Relaxed structures: In2AlN2As

In In2AlN2As, one As atom in 4 was replaced by Si, S or Se. All runs used one cell of 24 atoms, in which the atoms and the lattice relaxed.

In2AlN2As (P3m1), relaxed in r2SCAN+SOC:
{"group": "P3m1", "cell": {"a": 3.679, "c": 9.021}, "sites": [["Al", "1a", 0, 0, 0.0437], ["As", "1b", "1/3", "2/3", 0.9286], ["In", "1b", "1/3", "2/3", 0.6384], ["In", "1c", "2/3", "1/3", 0.3249], ["N", "1a", 0, 0, 0.2505], ["N", "1c", "2/3", "1/3", 0.5639]]}

In2AlN2As (P3m1), relaxed in HSE06:
{"group": "P3m1", "cell": {"a": 3.672, "c": 9.004}, "sites": [["Al", "1a", 0, 0, 0.044], ["As", "1b", "1/3", "2/3", 0.9284], ["In", "1b", "1/3", "2/3", 0.6383], ["In", "1c", "2/3", "1/3", 0.3246], ["N", "1a", 0, 0, 0.2513], ["N", "1c", "2/3", "1/3", 0.5634]]}

Si substituting for As in In2AlN2As (P3m1), 1 in 4, relaxed in r2SCAN:
{"group": "P3m1", "cell": {"a": 7.303, "c": 9.141}, "sites": [["Al", "1b", "1/3", "2/3", 0.0439], ["Al", "3d", 0.3308, 0.1654, 0.0487], ["As", "3d", 0.5003, 0.0006, 0.9262], ["In", "1a", 0, 0, 0.641], ["In", "1c", "2/3", "1/3", 0.3285], ["In", "3d", 0.001, 0.5005, 0.6371], ["In", "3d", 0.1671, 0.3342, 0.326], ["N", "1b", "1/3", "2/3", 0.2476], ["N", "1c", "2/3", "1/3", 0.5645], ["N", "3d", 0.1673, 0.3346, 0.5611], ["N", "3d", 0.3348, 0.1674, 0.252], ["Si", "1a", 0, 0, 0.9209]]}

Si substituting for As in In2AlN2As (P3m1), 1 in 4, relaxed in PBEsol:
{"group": "P3m1", "cell": {"a": 7.267, "c": 9.161}, "sites": [["Al", "1b", "1/3", "2/3", 0.045], ["Al", "3d", 0.3301, 0.165, 0.0501], ["As", "3d", 0.5005, 0.001, 0.9244], ["In", "1a", 0, 0, 0.6394], ["In", "1c", "2/3", "1/3", 0.3291], ["In", "3d", 0.001, 0.5005, 0.6362], ["In", "3d", 0.1671, 0.3342, 0.3266], ["N", "1b", "1/3", "2/3", 0.2487], ["N", "1c", "2/3", "1/3", 0.5643], ["N", "3d", 0.1672, 0.3344, 0.5611], ["N", "3d", 0.3347, 0.1674, 0.2533], ["Si", "1a", 0, 0, 0.9185]]}

Si substituting for As in In2AlN2As (P3m1), 1 in 4, relaxed in r2SCAN+SOC:
{"group": "P3m1", "cell": {"a": 7.301, "c": 9.14}, "sites": [["Al", "1b", "1/3", "2/3", 0.0439], ["Al", "3d", 0.3307, 0.1653, 0.0487], ["As", "3d", 0.5003, 0.0006, 0.9262], ["In", "1a", 0, 0, 0.641], ["In", "1c", "2/3", "1/3", 0.3285], ["In", "3d", 0.001, 0.5005, 0.6371], ["In", "3d", 0.1671, 0.3342, 0.3261], ["N", "1b", "1/3", "2/3", 0.2476], ["N", "1c", "2/3", "1/3", 0.5645], ["N", "3d", 0.1673, 0.3346, 0.5611], ["N", "3d", 0.3349, 0.1674, 0.252], ["Si", "1a", 0, 0, 0.9208]]}

Si substituting for As in In2AlN2As (P3m1), 1 in 4, relaxed in HSE06:
{"group": "P3m1", "cell": {"a": 7.284, "c": 9.126}, "sites": [["Al", "1b", "1/3", "2/3", 0.0443], ["Al", "3d", 0.3302, 0.1651, 0.0493], ["As", "3d", 0.5004, 0.0008, 0.9259], ["In", "1a", 0, 0, 0.6402], ["In", "1c", "2/3", "1/3", 0.3282], ["In", "3d", 0.001, 0.5005, 0.637], ["In", "3d", 0.1671, 0.3342, 0.3258], ["N", "1b", "1/3", "2/3", 0.2483], ["N", "1c", "2/3", "1/3", 0.564], ["N", "3d", 0.1674, 0.3348, 0.5607], ["N", "3d", 0.3348, 0.1674, 0.2529], ["Si", "1a", 0, 0, 0.9202]]}

S substituting for As in In2AlN2As (P3m1), 1 in 4, relaxed in r2SCAN:
{"group": "P3m1", "cell": {"a": 7.343, "c": 9.04}, "sites": [["Al", "1b", "1/3", "2/3", 0.0466], ["Al", "3d", 0.3351, 0.1676, 0.0434], ["As", "3d", 0.0026, 0.5013, 0.928], ["In", "1a", 0, 0, 0.6305], ["In", "1c", "2/3", "1/3", 0.3227], ["In", "3d", 0.1669, 0.3338, 0.3264], ["In", "3d", 0.5008, 0.0016, 0.6367], ["N", "1b", "1/3", "2/3", 0.2524], ["N", "1c", "2/3", "1/3", 0.5612], ["N", "3d", 0.1661, 0.3323, 0.5665], ["N", "3d", 0.3302, 0.1651, 0.248], ["S", "1a", 0, 0, 0.9395]]}

S substituting for As in In2AlN2As (P3m1), 1 in 4, relaxed in PBEsol:
{"group": "P3m1", "cell": {"a": 7.32, "c": 9.028}, "sites": [["Al", "1b", "1/3", "2/3", 0.0478], ["Al", "3d", 0.3351, 0.1675, 0.0434], ["As", "3d", 0.0032, 0.5016, 0.9266], ["In", "1a", 0, 0, 0.6313], ["In", "1c", "2/3", "1/3", 0.3223], ["In", "3d", 0.1667, 0.3334, 0.3267], ["In", "3d", 0.5008, 0.0017, 0.636], ["N", "1b", "1/3", "2/3", 0.2544], ["N", "1c", "2/3", "1/3", 0.5609], ["N", "3d", 0.1661, 0.3321, 0.5668], ["N", "3d", 0.3301, 0.165, 0.249], ["S", "1a", 0, 0, 0.9376]]}

S substituting for As in In2AlN2As (P3m1), 1 in 4, relaxed in r2SCAN+SOC:
{"group": "P3m1", "cell": {"a": 7.341, "c": 9.038}, "sites": [["Al", "1b", "1/3", "2/3", 0.0465], ["Al", "3d", 0.3351, 0.1676, 0.0434], ["As", "3d", 0.0026, 0.5013, 0.928], ["In", "1a", 0, 0, 0.6305], ["In", "1c", "2/3", "1/3", 0.3228], ["In", "3d", 0.1669, 0.3338, 0.3265], ["In", "3d", 0.5008, 0.0016, 0.6367], ["N", "1b", "1/3", "2/3", 0.2524], ["N", "1c", "2/3", "1/3", 0.5612], ["N", "3d", 0.1661, 0.3323, 0.5665], ["N", "3d", 0.3302, 0.1651, 0.248], ["S", "1a", 0, 0, 0.9395]]}

S substituting for As in In2AlN2As (P3m1), 1 in 4, relaxed in HSE06:
{"group": "P3m1", "cell": {"a": 7.325, "c": 9.037}, "sites": [["Al", "1b", "1/3", "2/3", 0.0476], ["Al", "3d", 0.335, 0.1675, 0.0442], ["As", "3d", 0.0027, 0.5014, 0.9276], ["In", "1a", 0, 0, 0.6298], ["In", "1c", "2/3", "1/3", 0.3227], ["In", "3d", 0.1669, 0.3338, 0.3263], ["In", "3d", 0.5008, 0.0016, 0.6361], ["N", "1b", "1/3", "2/3", 0.2533], ["N", "1c", "2/3", "1/3", 0.5607], ["N", "3d", 0.166, 0.3321, 0.566], ["N", "3d", 0.3302, 0.1651, 0.2487], ["S", "1a", 0, 0, 0.9392]]}

Se substituting for As in In2AlN2As (P3m1), 1 in 4, relaxed in r2SCAN:
{"group": "P3m1", "cell": {"a": 7.374, "c": 9.07}, "sites": [["Al", "1b", "1/3", "2/3", 0.0465], ["Al", "3d", 0.3435, 0.1717, 0.0461], ["As", "3d", 0.003, 0.5015, 0.9285], ["In", "1a", 0, 0, 0.624], ["In", "1c", "2/3", "1/3", 0.3265], ["In", "3d", 0.1673, 0.3346, 0.3255], ["In", "3d", 0.5005, 0.001, 0.6368], ["N", "1b", "1/3", "2/3", 0.2516], ["N", "1c", "2/3", "1/3", 0.5638], ["N", "3d", 0.1668, 0.3336, 0.5649], ["N", "3d", 0.332, 0.166, 0.2499], ["Se", "1a", 0, 0, 0.9325]]}

Se substituting for As in In2AlN2As (P3m1), 1 in 4, relaxed in PBEsol:
{"group": "P3m1", "cell": {"a": 7.349, "c": 9.061}, "sites": [["Al", "1b", "1/3", "2/3", 0.0475], ["Al", "3d", 0.3438, 0.1719, 0.0464], ["As", "3d", 0.0037, 0.5019, 0.927], ["In", "1a", 0, 0, 0.6245], ["In", "1c", "2/3", "1/3", 0.3263], ["In", "3d", 0.1671, 0.3343, 0.3257], ["In", "3d", 0.5005, 0.0011, 0.636], ["N", "1b", "1/3", "2/3", 0.2534], ["N", "1c", "2/3", "1/3", 0.5636], ["N", "3d", 0.1668, 0.3336, 0.565], ["N", "3d", 0.3319, 0.166, 0.2511], ["Se", "1a", 0, 0, 0.9311]]}

Se substituting for As in In2AlN2As (P3m1), 1 in 4, relaxed in r2SCAN+SOC:
{"group": "P3m1", "cell": {"a": 7.373, "c": 9.068}, "sites": [["Al", "1b", "1/3", "2/3", 0.0464], ["Al", "3d", 0.3434, 0.1717, 0.0461], ["As", "3d", 0.003, 0.5015, 0.9285], ["In", "1a", 0, 0, 0.6239], ["In", "1c", "2/3", "1/3", 0.3266], ["In", "3d", 0.1673, 0.3346, 0.3255], ["In", "3d", 0.5005, 0.001, 0.6368], ["N", "1b", "1/3", "2/3", 0.2516], ["N", "1c", "2/3", "1/3", 0.5638], ["N", "3d", 0.1668, 0.3336, 0.5649], ["N", "3d", 0.332, 0.166, 0.25], ["Se", "1a", 0, 0, 0.9324]]}

Se substituting for As in In2AlN2As (P3m1), 1 in 4, relaxed in HSE06:
{"group": "P3m1", "cell": {"a": 7.355, "c": 9.067}, "sites": [["Al", "1b", "1/3", "2/3", 0.0475], ["Al", "3d", 0.3435, 0.1717, 0.047], ["As", "3d", 0.0032, 0.5016, 0.928], ["In", "1a", 0, 0, 0.6238], ["In", "1c", "2/3", "1/3", 0.3264], ["In", "3d", 0.1673, 0.3345, 0.3254], ["In", "3d", 0.5005, 0.001, 0.6361], ["N", "1b", "1/3", "2/3", 0.2525], ["N", "1c", "2/3", "1/3", 0.5633], ["N", "3d", 0.1667, 0.3333, 0.5643], ["N", "3d", 0.332, 0.166, 0.2507], ["Se", "1a", 0, 0, 0.9323]]}
